Relaxed structures: Zr2SnS6

Biaxial strain was applied to Zr2SnS6 in the (0001) plane. Positive strain is tensile. The atoms and the rest of the lattice relaxed, so that the only stress is the imposed one.

Zr2SnS6 (P-3m1), relaxed in HSE06+D3 (VASP):
{"group": "P-3m1", "cell": {"a": 3.657, "c": 18.085}, "sites": [["S", "2d", "1/3", "2/3", 0.246], ["S", "2d", "1/3", "2/3", 0.58], ["S", "2d", "1/3", "2/3", 0.9132], ["Sn", "1b", 0, 0, 0.5], ["Zr", "2c", 0, 0, 0.1664]]}

Zr2SnS6 (P-3m1), relaxed in rev-vdW-DF2 (VASP):
{"group": "P-3m1", "cell": {"a": 3.664, "c": 17.48}, "sites": [["S", "2d", "1/3", "2/3", 0.2493], ["S", "2d", "1/3", "2/3", 0.5853], ["S", "2d", "1/3", "2/3", 0.9174], ["Sn", "1b", 0, 0, 0.5], ["Zr", "2c", 0, 0, 0.1659]]}

Zr2SnS6 (P-3m1), -1.2% biaxial strain in the (0001) plane, relaxed in HSE06+D3 (VASP):
{"group": "P-3m1", "cell": {"a": 3.613, "c": 18.186}, "sites": [["S", "2d", "1/3", "2/3", 0.2465], ["S", "2d", "1/3", "2/3", 0.5804], ["S", "2d", "1/3", "2/3", 0.9141], ["Sn", "1b", 0, 0, 0.5], ["Zr", "2c", 0, 0, 0.1662]]}

Zr2SnS6 (P-3m1), -1.2% biaxial strain in the (0001) plane, relaxed in rev-vdW-DF2 (VASP):
{"group": "P-3m1", "cell": {"a": 3.62, "c": 17.591}, "sites": [["S", "2d", "1/3", "2/3", 0.2497], ["S", "2d", "1/3", "2/3", 0.5856], ["S", "2d", "1/3", "2/3", 0.9182], ["Sn", "1b", 0, 0, 0.5], ["Zr", "2c", 0, 0, 0.1657]]}

Zr2SnS6 (P-3m1), -1.2% biaxial strain in the (0001) plane, relaxed in r2SCAN+D3(BJ) (VASP):
{"group": "P-3m1", "cell": {"a": 3.622, "c": 17.702}, "sites": [["S", "2d", "1/3", "2/3", 0.2485], ["S", "2d", "1/3", "2/3", 0.5833], ["S", "2d", "1/3", "2/3", 0.9169], ["Sn", "1b", 0, 0, 0.5], ["Zr", "2c", 0, 0, 0.1658]]}

Zr2SnS6 (P-3m1), -2.4% biaxial strain in the (0001) plane, relaxed in HSE06+D3 (VASP):
{"group": "P-3m1", "cell": {"a": 3.569, "c": 18.277}, "sites": [["S", "2d", "1/3", "2/3", 0.247], ["S", "2d", "1/3", "2/3", 0.5809], ["S", "2d", "1/3", "2/3", 0.9149], ["Sn", "1b", 0, 0, 0.5], ["Zr", "2c", 0, 0, 0.166]]}

Zr2SnS6 (P-3m1), -2.4% biaxial strain in the (0001) plane, relaxed in rev-vdW-DF2 (VASP):
{"group": "P-3m1", "cell": {"a": 3.576, "c": 17.698}, "sites": [["S", "2d", "1/3", "2/3", 0.25], ["S", "2d", "1/3", "2/3", 0.5859], ["S", "2d", "1/3", "2/3", 0.9191], ["Sn", "1b", 0, 0, 0.5], ["Zr", "2c", 0, 0, 0.1655]]}

Zr2SnS6 (P-3m1), -2.4% biaxial strain in the (0001) plane, relaxed in r2SCAN+D3(BJ) (VASP):
{"group": "P-3m1", "cell": {"a": 3.578, "c": 17.807}, "sites": [["S", "2d", "1/3", "2/3", 0.249], ["S", "2d", "1/3", "2/3", 0.5836], ["S", "2d", "1/3", "2/3", 0.9176], ["Sn", "1b", 0, 0, 0.5], ["Zr", "2c", 0, 0, 0.1657]]}

Zr2SnS6 (P-3m1), -3.6% biaxial strain in the (0001) plane, relaxed in HSE06+D3 (VASP):
{"group": "P-3m1", "cell": {"a": 3.525, "c": 18.364}, "sites": [["S", "2d", "1/3", "2/3", 0.2474], ["S", "2d", "1/3", "2/3", 0.5814], ["S", "2d", "1/3", "2/3", 0.9158], ["Sn", "1b", 0, 0, 0.5], ["Zr", "2c", 0, 0, 0.1658]]}

Zr2SnS6 (P-3m1), -3.6% biaxial strain in the (0001) plane, relaxed in rev-vdW-DF2 (VASP):
{"group": "P-3m1", "cell": {"a": 3.532, "c": 17.796}, "sites": [["S", "2d", "1/3", "2/3", 0.2505], ["S", "2d", "1/3", "2/3", 0.5863], ["S", "2d", "1/3", "2/3", 0.92], ["Sn", "1b", 0, 0, 0.5], ["Zr", "2c", 0, 0, 0.1652]]}

Zr2SnS6 (P-3m1), -3.6% biaxial strain in the (0001) plane, relaxed in r2SCAN+D3(BJ) (VASP):
{"group": "P-3m1", "cell": {"a": 3.534, "c": 17.905}, "sites": [["S", "2d", "1/3", "2/3", 0.2494], ["S", "2d", "1/3", "2/3", 0.584], ["S", "2d", "1/3", "2/3", 0.9184], ["Sn", "1b", 0, 0, 0.5], ["Zr", "2c", 0, 0, 0.1655]]}

Zr2SnS6 (P-3m1), -3.6% biaxial strain in the (0001) plane, other dimensions held, relaxed in HSE06+D3 (VASP):
{"group": "P-3m1", "cell": {"a": 3.525, "c": 18.088}, "sites": [["S", "2d", "1/3", "2/3", 0.2488], ["S", "2d", "1/3", "2/3", 0.5825], ["S", "2d", "1/3", "2/3", 0.9168], ["Sn", "1b", 0, 0, 0.5], ["Zr", "2c", 0, 0, 0.166]]}

Zr2SnS6 (P-3m1), -3.6% biaxial strain in the (0001) plane, other dimensions held, relaxed in rev-vdW-DF2 (VASP):
{"group": "P-3m1", "cell": {"a": 3.532, "c": 17.479}, "sites": [["S", "2d", "1/3", "2/3", 0.2521], ["S", "2d", "1/3", "2/3", 0.5876], ["S", "2d", "1/3", "2/3", 0.921], ["Sn", "1b", 0, 0, 0.5], ["Zr", "2c", 0, 0, 0.1655]]}

Zr2SnS6 (P-3m1), -3.6% biaxial strain in the (0001) plane, other dimensions held, relaxed in r2SCAN+D3(BJ) (VASP):
{"group": "P-3m1", "cell": {"a": 3.534, "c": 17.595}, "sites": [["S", "2d", "1/3", "2/3", 0.251], ["S", "2d", "1/3", "2/3", 0.5853], ["S", "2d", "1/3", "2/3", 0.9195], ["Sn", "1b", 0, 0, 0.5], ["Zr", "2c", 0, 0, 0.1658]]}
